Tetragonal HfTi4W5 from first principles

HfTi4W5 was modelled from TaNb4W5 (P4/mmm) by replacing Nb by Ti, then replacing Ta by Hf.

Our DFT code relaxed the cell in r2SCAN, with our DFT code's soft PAW datasets, plane waves to 500 eV, Gaussian smearing of 0.1 eV. A copy was also relaxed with the hybrid HSE06 (our DFT code), PBEsol (our DFT code) and the machine-learned potential SevenNet-0.

Computing times, on virtual CPUs of a shared AMD EPYC server
Method | k-points | One run
r2SCAN (our DFT code) | 10×10×2 | 61 s on 1 CPU
r2SCAN (VASP) | 10×10×2 | not given
PBEsol (our DFT code) | 10×10×2 | 42 s on 1 CPU
TM (VASP) | 10×10×2 | not given
r2SCAN+D3(BJ)+SOC (our DFT code) | 10×10×2 | 76 s on 2 CPUs
HSE06 (our DFT code) | 10×10×2 | 79 s on 6 CPUs
SevenNet-0 | n/a | under 1 s on 1 CPU
One run is the wall time to compute the 10-atom cell from scratch, at fixed geometry with those k-points, plus any analysis of its bands, orbitals and charges, which differs between methods.

HSE06 tends to make a metal's bands too wide and its moments too large, so a GGA is often nearer to measurement. The density of states is a broadened average over interpolated bands, and can be 20% or more from the value at the Fermi level itself.

Tetragonal, P4/mmm (No. 123), with a = 3.219 Å, c = 15.799 Å
Ti 2g (0, 0, 0.2070), 2g (0, 0, 0.4028)
Hf 1a (0, 0, 0)
W 1d (1/2, 1/2, 1/2), 2h (1/2, 1/2, 0.1128), 2h (1/2, 1/2, 0.3049)

Property | Method and value
Formation energy (eV/atom) | r2SCAN gives 0.153, HSE06 gives 0.232, PBEsol gives 0.103, SevenNet-0 gives −0.169
Volume per atom (Å³) | r2SCAN gives 16.37, HSE06 gives 16.37, PBEsol gives 15.98, SevenNet-0 gives 16.43
Bulk modulus (GPa) | r2SCAN gives 192, PBEsol gives 198, SevenNet-0 gives 205
Density of states at E_F (states/eV per atom) | r2SCAN gives 1.51, HSE06 gives 1.21, PBEsol gives 1.51
Shear modulus (GPa) | r2SCAN gives 38, PBEsol gives 43, SevenNet-0 gives 39
Debye temperature from elasticity (K) | r2SCAN gives 228, PBEsol gives 239, SevenNet-0 gives 231
Highest phonon at Γ (cm⁻¹) | PBEsol gives 278, SevenNet-0 gives 280

It has no band gap in r2SCAN, and the states at the Fermi level are mainly W d and Ti d. It has none in HSE06 either.

At 0 K, PBEsol finds no imaginary vibration at the zone centre, though HSE06 finds almost no stiffness against one strain. In r2SCAN it is unstable against its elements.